Relaxed structures: SiGe

Hydrostatic pressure was applied to SiGe. The atoms and the lattice relaxed at each pressure.

SiGe (F-43m), relaxed in LDA (VASP):
{"group": "F-43m", "cell": {"a": 5.527}, "sites": [["Ge", "4a", 0, 0, 0], ["Si", "4c", 0.25, 0.25, 0.25]]}

SiGe (F-43m), relaxed in WC (SIESTA):
{"group": "F-43m", "cell": {"a": 5.584}, "sites": [["Ge", "4a", 0, 0, 0], ["Si", "4c", 0.25, 0.25, 0.25]]}

SiGe (F-43m), at 1.5 GPa, relaxed in r2SCAN (VASP):
{"group": "F-43m", "cell": {"a": 5.512}, "sites": [["Ge", "4a", 0, 0, 0], ["Si", "4c", 0.25, 0.25, 0.25]]}

SiGe (F-43m), at 1.5 GPa, relaxed in PBEsol (Quantum ESPRESSO):
{"group": "F-43m", "cell": {"a": 5.506}, "sites": [["Ge", "4a", 0, 0, 0], ["Si", "4c", 0.25, 0.25, 0.25]]}

SiGe (F-43m), at 1.5 GPa, relaxed in WC (SIESTA):
{"group": "F-43m", "cell": {"a": 5.552}, "sites": [["Ge", "4a", 0, 0, 0], ["Si", "4c", 0.25, 0.25, 0.25]]}

SiGe (F-43m), at 3 GPa, relaxed in r2SCAN (VASP):
{"group": "F-43m", "cell": {"a": 5.483}, "sites": [["Ge", "4a", 0, 0, 0], ["Si", "4c", 0.25, 0.25, 0.25]]}

SiGe (F-43m), at 3 GPa, relaxed in PBEsol (Quantum ESPRESSO):
{"group": "F-43m", "cell": {"a": 5.476}, "sites": [["Ge", "4a", 0, 0, 0], ["Si", "4c", 0.25, 0.25, 0.25]]}

SiGe (F-43m), at 3 GPa, relaxed in WC (SIESTA):
{"group": "F-43m", "cell": {"a": 5.518}, "sites": [["Ge", "4a", 0, 0, 0], ["Si", "4c", 0.25, 0.25, 0.25]]}

SiGe (F-43m), at 4.5 GPa, relaxed in r2SCAN (VASP):
{"group": "F-43m", "cell": {"a": 5.456}, "sites": [["Ge", "4a", 0, 0, 0], ["Si", "4c", 0.25, 0.25, 0.25]]}

SiGe (F-43m), at 4.5 GPa, relaxed in PBEsol (Quantum ESPRESSO):
{"group": "F-43m", "cell": {"a": 5.448}, "sites": [["Ge", "4a", 0, 0, 0], ["Si", "4c", 0.25, 0.25, 0.25]]}

SiGe (F-43m), at 4.5 GPa, relaxed in LDA (VASP):
{"group": "F-43m", "cell": {"a": 5.439}, "sites": [["Ge", "4a", 0, 0, 0], ["Si", "4c", 0.25, 0.25, 0.25]]}

SiGe (F-43m), at 4.5 GPa, relaxed in WC (SIESTA):
{"group": "F-43m", "cell": {"a": 5.489}, "sites": [["Ge", "4a", 0, 0, 0], ["Si", "4c", 0.25, 0.25, 0.25]]}

SiGe (F-43m), at 6 GPa, relaxed in r2SCAN (VASP):
{"group": "F-43m", "cell": {"a": 5.431}, "sites": [["Ge", "4a", 0, 0, 0], ["Si", "4c", 0.25, 0.25, 0.25]]}

SiGe (F-43m), at 6 GPa, relaxed in PBEsol (Quantum ESPRESSO):
{"group": "F-43m", "cell": {"a": 5.421}, "sites": [["Ge", "4a", 0, 0, 0], ["Si", "4c", 0.25, 0.25, 0.25]]}

SiGe (F-43m), at 6 GPa, relaxed in WC (SIESTA):
{"group": "F-43m", "cell": {"a": 5.463}, "sites": [["Ge", "4a", 0, 0, 0], ["Si", "4c", 0.25, 0.25, 0.25]]}
